Relaxed structures: MgGa2Al2

In MgGa2Al2, every Al atom was replaced by Si, Zn or Ge. Each began in the structure of MgGa2Al2, and the atoms and the lattice relaxed within its symmetry.

MgGa2Al2 (I4/mmm), relaxed in HSE06:
{"group": "I4/mmm", "cell": {"a": 4.14, "c": 11.077}, "sites": [["Al", "4d", 0, 0.5, 0.25], ["Ga", "4e", 0, 0, 0.3914], ["Mg", "2a", 0, 0, 0]]}

MgGa2Si2 (I4/mmm), unstable to distortion according to a learned potential, relaxed in PBEsol:
{"group": "I4/mmm", "cell": {"a": 4.235, "c": 10.251}, "sites": [["Ga", "4e", 0, 0, 0.3828], ["Mg", "2a", 0, 0, 0], ["Si", "4d", 0, 0.5, 0.25]]}

MgGa2Si2 (I4/mmm), unstable to distortion according to a learned potential, relaxed in HSE06:
{"group": "I4/mmm", "cell": {"a": 4.29, "c": 10.237}, "sites": [["Ga", "4e", 0, 0, 0.3818], ["Mg", "2a", 0, 0, 0], ["Si", "4d", 0, 0.5, 0.25]]}

MgGa2Zn2 (I4/mmm), unstable to distortion according to a learned potential, relaxed in PBEsol:
{"group": "I4/mmm", "cell": {"a": 3.902, "c": 11.375}, "sites": [["Ga", "4e", 0, 0, 0.3929], ["Mg", "2a", 0, 0, 0], ["Zn", "4d", 0, 0.5, 0.25]]}

MgGa2Zn2 (I4/mmm), unstable to distortion according to a learned potential, relaxed in HSE06:
{"group": "I4/mmm", "cell": {"a": 3.972, "c": 11.463}, "sites": [["Ga", "4e", 0, 0, 0.3938], ["Mg", "2a", 0, 0, 0], ["Zn", "4d", 0, 0.5, 0.25]]}

MgGa2Ge2 (I4/mmm), unstable to distortion according to a learned potential, relaxed in PBEsol:
{"group": "I4/mmm", "cell": {"a": 4.392, "c": 10.41}, "sites": [["Ga", "4e", 0, 0, 0.3846], ["Ge", "4d", 0, 0.5, 0.25], ["Mg", "2a", 0, 0, 0]]}

MgGa2Ge2 (I4/mmm), unstable to distortion according to a learned potential, relaxed in r2SCAN+SOC:
{"group": "I4/mmm", "cell": {"a": 4.427, "c": 10.33}, "sites": [["Ga", "4e", 0, 0, 0.3836], ["Ge", "4d", 0, 0.5, 0.25], ["Mg", "2a", 0, 0, 0]]}

MgGa2Ge2 (I4/mmm), unstable to distortion according to a learned potential, relaxed in HSE06:
{"group": "I4/mmm", "cell": {"a": 4.441, "c": 10.434}, "sites": [["Ga", "4e", 0, 0, 0.3837], ["Ge", "4d", 0, 0.5, 0.25], ["Mg", "2a", 0, 0, 0]]}

MgGa2Si2 (I4/mmm), held on the lattice of MgGa2Al2, relaxed in r2SCAN:
{"group": "I4/mmm", "cell": {"a": 4.106, "c": 11.026}, "sites": [["Ga", "4e", 0, 0, 0.3875], ["Mg", "2a", 0, 0, 0], ["Si", "4d", 0, 0.5, 0.25]]}

MgGa2Si2 (I4/mmm), held on the lattice of MgGa2Al2, relaxed in PBEsol:
{"group": "I4/mmm", "cell": {"a": 4.104, "c": 11.053}, "sites": [["Ga", "4e", 0, 0, 0.388], ["Mg", "2a", 0, 0, 0], ["Si", "4d", 0, 0.5, 0.25]]}

MgGa2Si2 (I4/mmm), held on the lattice of MgGa2Al2, relaxed in HSE06:
{"group": "I4/mmm", "cell": {"a": 4.14, "c": 11.075}, "sites": [["Ga", "4e", 0, 0, 0.387], ["Mg", "2a", 0, 0, 0], ["Si", "4d", 0, 0.5, 0.25]]}
